Computed properties of Pb2CdSeTe2 (P-3m1)

The starting structure is that of PbTe (Fm-3m), with 1/3 of the Pb replaced by Cd and 1/3 of the Te replaced by Se in one ordered arrangement.

How was it computed?
PBE: plane-wave DFT, gave the structure
HSEsol: hybrid DFT, at the PBE geometry
r2SCAN+SOC: meta-GGA DFT, relaxed for itself
PET-OMat-S: machine-learned potential, relaxed for itself

Computing times, on virtual CPUs of a shared Intel Xeon (Granite Rapids) server
Method | k-points | One run
PBE | 9×9×3 | 61 s on 1 CPU
r2SCAN+SOC | 9×9×3 | 2.5 min on 4 CPUs
HSEsol | 5×5×2 | 1.8 min on 2 CPUs
PET-OMat-S | n/a | under 1 s on 1 CPU
One run is the wall time to compute the 6-atom cell from scratch, at fixed geometry with those k-points, plus any analysis of its bands, orbitals and charges, which differs between methods.

What does the calculation predict?
Property | PBE | HSEsol | r2SCAN+SOC | PET-OMat-S
Band gap (eV) | 0.24 | 0.59 | 0.24 | n/a
Formation energy (eV/atom) | −0.418 | n/a | −0.459 | −0.418
Volume per atom (Å³) | 31.27 | n/a | 30.63 | 31.31
Bulk modulus (GPa) | 44 | n/a | n/a | 43
Shear modulus (GPa) | 17 | n/a | n/a | 14
Debye temperature from elasticity (K) | 160 | n/a | n/a | 143
Highest TO phonon at Γ (cm⁻¹) | 129 | n/a | n/a | 129

What is known of its stability?
At 0 K, PBE finds no imaginary vibration at the zone centre.

Where are the atoms?
data_Pb2CdSeTe2
_symmetry_space_group_name_H-M 'P-3m1'
_symmetry_Int_Tables_number 164
_cell_length_a 4.463
_cell_length_b 4.463
_cell_length_c 10.875
_cell_angle_alpha 90
_cell_angle_beta 90
_cell_angle_gamma 120
loop_
_atom_site_label
_atom_site_fract_x
_atom_site_fract_y
_atom_site_fract_z
Se1 0 0 0
Cd1 0 0 0.5
Te1 0.3333 0.6667 0.3461
Pb1 0.6667 0.3333 0.1602

Cd has 6 Te at 3.07 Å.